Relaxed structures: TaTi3C4

In TaTi3C4, one Ti atom in 12 (site 1 of 2) was replaced by Sc, Mn or Hf. All runs used one cell of 32 atoms, in which the atoms and the lattice relaxed.

TaTi3C4 (Cmmm), relaxed in PBEsol:
{"group": "Cmmm", "cell": {"a": 6.125, "b": 8.665, "c": 3.068}, "sites": [["C", "4h", 0.2468, 0, 0.5], ["C", "4i", 0, 0.2486, 0], ["Ta", "2b", 0, 0.5, 0], ["Ti", "2a", 0, 0, 0], ["Ti", "4f", 0.25, 0.25, 0.5]]}

Sc substituting for Ti (site 1 of 2) in TaTi3C4 (Cmmm), 1 in 12, relaxed in PBEsol:
{"group": "Fmmm", "cell": {"a": 6.16, "b": 12.303, "c": 17.401}, "sites": [["C", "8i", 0, 0, 0.1274], ["C", "8i", 0, 0, 0.3758], ["C", "16k", 0.25, 0.1266, 0.25], ["C", "16m", 0, 0.2499, 0.1259], ["C", "16o", 0.2445, 0.1259, 0.5], ["Sc", "4a", 0, 0, 0], ["Ta", "8h", 0, 0.2488, 0], ["Ta", "8i", 0, 0, 0.2507], ["Ti", "4b", 0, 0, 0.5], ["Ti", "8c", 0, 0.25, 0.25], ["Ti", "32p", 0.2496, 0.1252, 0.3747]]}

Sc substituting for Ti (site 1 of 2) in TaTi3C4 (Cmmm), 1 in 12, relaxed in r2SCAN:
{"group": "Fmmm", "cell": {"a": 6.204, "b": 12.392, "c": 17.531}, "sites": [["C", "8i", 0, 0, 0.1278], ["C", "8i", 0, 0, 0.3756], ["C", "16k", 0.25, 0.1262, 0.25], ["C", "16m", 0, 0.2499, 0.1257], ["C", "16o", 0.2443, 0.1265, 0.5], ["Sc", "4a", 0, 0, 0], ["Ta", "8h", 0, 0.249, 0], ["Ta", "8i", 0, 0, 0.2506], ["Ti", "4b", 0, 0, 0.5], ["Ti", "8c", 0, 0.25, 0.25], ["Ti", "32p", 0.2496, 0.1252, 0.3748]]}

Mn substituting for Ti (site 1 of 2) in TaTi3C4 (Cmmm), 1 in 12, spin-polarized, relaxed in PBEsol:
{"group": "Fmmm", "cell": {"a": 6.121, "b": 12.197, "c": 17.274}, "sites": [["C", "8i", 0, 0, 0.1223], ["C", "8i", 0, 0, 0.3757], ["C", "16k", 0.25, 0.1267, 0.25], ["C", "16m", 0, 0.2497, 0.1255], ["C", "16o", 0.2458, 0.1219, 0], ["Mn", "4a", 0, 0, 0], ["Ta", "8h", 0, 0.2496, 0.5], ["Ta", "8i", 0, 0, 0.2493], ["Ti", "4b", 0, 0, 0.5], ["Ti", "8c", 0, 0.25, 0.25], ["Ti", "32p", 0.2495, 0.1247, 0.1245]]}

Mn substituting for Ti (site 1 of 2) in TaTi3C4 (Cmmm), 1 in 12, spin-polarized, relaxed in r2SCAN:
{"group": "Fmmm", "cell": {"a": 6.169, "b": 12.296, "c": 17.407}, "sites": [["C", "8i", 0, 0, 0.1227], ["C", "8i", 0, 0, 0.3754], ["C", "16k", 0.25, 0.1262, 0.25], ["C", "16m", 0, 0.2498, 0.1252], ["C", "16o", 0.2463, 0.1226, 0], ["Mn", "4a", 0, 0, 0], ["Ta", "8h", 0, 0.249, 0], ["Ta", "8i", 0, 0, 0.25], ["Ti", "4b", 0, 0, 0.5], ["Ti", "8c", 0, 0.25, 0.25], ["Ti", "32p", 0.2498, 0.1248, 0.1247]]}

Hf substituting for Ti (site 1 of 2) in TaTi3C4 (Cmmm), 1 in 12, relaxed in PBEsol:
{"group": "Fmmm", "cell": {"a": 6.166, "b": 12.325, "c": 17.414}, "sites": [["C", "8i", 0, 0, 0.1272], ["C", "8i", 0, 0, 0.3756], ["C", "16k", 0.25, 0.1266, 0.25], ["C", "16m", 0, 0.2499, 0.374], ["C", "16o", 0.2446, 0.1258, 0.5], ["Hf", "4a", 0, 0, 0], ["Ta", "8h", 0, 0.25, 0.5], ["Ta", "8i", 0, 0, 0.2506], ["Ti", "4b", 0, 0, 0.5], ["Ti", "8c", 0, 0.25, 0.25], ["Ti", "32p", 0.2489, 0.1256, 0.3741]]}

Hf substituting for Ti (site 1 of 2) in TaTi3C4 (Cmmm), 1 in 12, relaxed in r2SCAN:
{"group": "Fmmm", "cell": {"a": 6.208, "b": 12.412, "c": 17.538}, "sites": [["C", "8i", 0, 0, 0.1273], ["C", "8i", 0, 0, 0.3753], ["C", "16k", 0.25, 0.1261, 0.25], ["C", "16m", 0, 0.2499, 0.3742], ["C", "16o", 0.2448, 0.1262, 0.5], ["Hf", "4a", 0, 0, 0], ["Ta", "8h", 0, 0.2496, 0.5], ["Ta", "8i", 0, 0, 0.2505], ["Ti", "4b", 0, 0, 0.5], ["Ti", "8c", 0, 0.25, 0.25], ["Ti", "32p", 0.2488, 0.1256, 0.374]]}
